Relaxed structures: Mo2C

In Mo2C, one C atom in 8 was replaced by O or Cl. All runs used one cell of 24 atoms, in which the atoms and the lattice relaxed.

O substituting for C in Mo2C (Pbcn), 1 in 8, relaxed in r2SCAN (VASP):
24
Lattice="-4.7396 0 -5.2057 4.7332 0 -5.1999 4.7364 -6.0705 0.0029" pbc="T T T"
Mo 3.527 -3.807 -8.303
Mo -1.194 -0.763 -8.246
Mo 5.88 -5.363 -7.415
Mo 1.189 -2.295 -7.415
C -0.004 -3.776 -6.504
O 4.732 -3.799 -6.501
C -2.347 -0.731 -6.485
C 2.339 -0.731 -6.522
Mo 3.525 -2.213 -5.654
Mo 3.585 -5.363 -5.586
Mo 8.321 -5.337 -5.62
Mo -1.197 -2.295 -5.593
Mo 1.217 -3.77 -4.805
Mo 1.186 -0.763 -4.761
Mo -3.577 -0.745 -4.778
Mo 5.938 -3.807 -4.699
C 2.366 -5.324 -3.901
C 7.102 -5.308 -3.898
C 0.026 -2.295 -3.897
C 4.706 -2.295 -3.904
Mo 3.514 -3.77 -2.996
Mo -1.164 -0.745 -3.029
Mo 5.884 -5.337 -2.175
Mo 1.207 -2.213 -2.148

O substituting for C in Mo2C (Pbcn), 1 in 8, relaxed in PBEsol (VASP):
24
Lattice="-4.72 0 -5.1684 4.7149 0 -5.1638 4.7174 -6.0161 0.0023" pbc="T T T"
Mo 3.512 -3.769 -8.227
Mo -1.186 -0.755 -8.184
Mo 5.862 -5.306 -7.357
Mo 1.188 -2.273 -7.358
O 4.714 -3.767 -6.455
C -0.003 -3.745 -6.458
C 2.336 -0.729 -6.472
C -2.342 -0.729 -6.443
Mo 3.566 -5.306 -5.553
Mo 8.285 -5.286 -5.58
Mo -1.194 -2.273 -5.557
Mo 3.512 -2.21 -5.608
Mo 1.208 -3.737 -4.766
Mo 5.917 -3.769 -4.684
Mo 1.18 -0.755 -4.731
Mo -3.561 -0.738 -4.745
C 2.357 -5.274 -3.873
C 7.074 -5.261 -3.871
C 0.019 -2.27 -3.869
C 4.694 -2.27 -3.878
Mo 3.505 -3.737 -2.981
Mo -1.161 -0.738 -3.006
Mo 5.864 -5.286 -2.162
Mo 1.202 -2.21 -2.138

Cl substituting for C in Mo2C (Pbcn), 1 in 8, relaxed in r2SCAN (VASP):
24
Lattice="-4.7314 0.0005 -5.3056 4.7349 -0.0153 -5.309 4.7432 -6.1881 -0.0102" pbc="T T T"
Mo 3.501 -3.84 -8.506
Mo -1.201 -0.786 -8.389
Mo 5.865 -5.712 -7.691
Mo 1.18 -2.362 -7.503
C -0.064 -3.86 -6.612
Cl 5.031 -3.911 -6.628
C 2.372 -0.781 -6.642
C -2.35 -0.716 -6.594
Mo 3.541 -5.51 -5.667
Mo 8.302 -5.472 -5.726
Mo -1.229 -2.33 -5.712
Mo 3.457 -2.262 -5.676
Mo 1.19 -3.837 -4.904
Mo -3.614 -0.756 -4.884
Mo 1.17 -0.765 -4.858
Mo 5.975 -3.833 -4.545
C 7.119 -5.462 -3.966
C 2.363 -5.417 -3.995
C -0.023 -2.312 -4.028
C 4.663 -2.309 -3.929
Mo 3.492 -3.841 -3.058
Mo -1.183 -0.755 -3.094
Mo 1.2 -2.069 -2.326
Mo 5.865 -5.417 -2.209

Cl substituting for C in Mo2C (Pbcn), 1 in 8, relaxed in PBEsol (VASP):
24
Lattice="-4.7046 0.0002 -5.2677 4.707 -0.0181 -5.2701 4.7175 -6.1347 -0.0115" pbc="T T T"
Mo 3.488 -3.807 -8.406
Mo -1.195 -0.781 -8.323
Mo 5.829 -5.663 -7.636
Mo 1.173 -2.345 -7.442
Cl 5.032 -3.878 -6.582
C -0.066 -3.831 -6.563
C 2.362 -0.79 -6.59
C -2.338 -0.713 -6.554
Mo 8.241 -5.422 -5.687
Mo -1.228 -2.31 -5.674
Mo 3.523 -5.437 -5.644
Mo 3.459 -2.268 -5.645
Mo 1.175 -3.809 -4.864
Mo -3.585 -0.753 -4.854
Mo 1.159 -0.752 -4.832
Mo 5.927 -3.81 -4.522
C 2.351 -5.371 -3.973
C -0.032 -2.288 -4.003
C 7.082 -5.41 -3.929
C 4.642 -2.288 -3.898
Mo -1.184 -0.749 -3.073
Mo 3.47 -3.812 -3.037
Mo 1.183 -2.058 -2.318
Mo 5.837 -5.366 -2.189
